Relaxed structures: Pt2Si

A uniaxial stress strained Pt2Si along [1-100]. Positive strain is tensile. The atoms and the rest of the lattice relaxed, so that the only stress is the imposed one.

Pt2Si (P-62m), -3% uniaxial strain along [1-100], relaxed in PBEsol (VASP):
{"group": "Amm2", "cell": {"a": 3.585, "b": 10.906, "c": 6.621}, "sites": [["Pt", "2a", 0, 0, 0.7227], ["Pt", "2b", 0.5, 0, 0.3851], ["Pt", "4d", 0, 0.1373, 0.1349], ["Pt", "4e", 0.5, 0.1955, 0.819], ["Si", "2b", 0.5, 0, 0.9988], ["Si", "4d", 0, 0.1647, 0.4929]]}

Pt2Si (P-62m), -1.5% uniaxial strain along [1-100], relaxed in PBEsol (VASP):
{"group": "Cm", "cell": {"a": 6.549, "b": 11.075, "c": 3.565, "beta": 90.01}, "sites": [["Pt", "2a", 0.2231, 0.5, 0.9999], ["Pt", "2a", 0.3839, 0, 0.4999], ["Pt", "4b", 0.1366, 0.1376, 0.9999], ["Pt", "4b", 0.3135, 0.307, 0.4999], ["Si", "2a", 0.4996, 0.5, 0.4999], ["Si", "4b", 0.4966, 0.1659, 0.0003]]}

Pt2Si (P-62m), +1.5% uniaxial strain along [1-100], relaxed in PBEsol (VASP):
{"group": "Amm2", "cell": {"a": 3.522, "b": 11.412, "c": 6.446}, "sites": [["Pt", "2a", 0, 0, 0.6197], ["Pt", "2b", 0.5, 0, 0.2759], ["Pt", "4d", 0, 0.1896, 0.1949], ["Pt", "4e", 0.5, 0.1391, 0.8604], ["Si", "2a", 0, 0, 0.9998], ["Si", "4e", 0.5, 0.1672, 0.4971]]}

Pt2Si (P-62m), +3% uniaxial strain along [1-100], relaxed in PBEsol (VASP):
{"group": "Cm", "cell": {"a": 6.409, "b": 11.581, "c": 3.499, "beta": 90.0}, "sites": [["Pt", "2a", 0.1219, 0.5, 0.5], ["Pt", "2a", 0.2755, 0, 0.0001], ["Pt", "4b", 0.198, 0.1884, 0.5001], ["Pt", "4b", 0.3589, 0.3599, 0.0001], ["Si", "2a", 0.4997, 0.5, 0.5], ["Si", "4b", 0.4945, 0.1675, 0.9998]]}

Pt2Si (P-62m), +3% uniaxial strain along [1-100], other dimensions held, relaxed in PBEsol (VASP):
{"group": "Cm", "cell": {"a": 6.491, "b": 11.581, "c": 3.544, "beta": 90.0}, "sites": [["Pt", "2a", 0.1245, 0.5, 0.4995], ["Pt", "2a", 0.2784, 0, 0.9996], ["Pt", "4b", 0.1952, 0.187, 0.4996], ["Pt", "4b", 0.3578, 0.3588, 0.9996], ["Si", "2a", 0.0001, 0, 0.4997], ["Si", "4b", 0.4955, 0.1672, 0.0014]]}
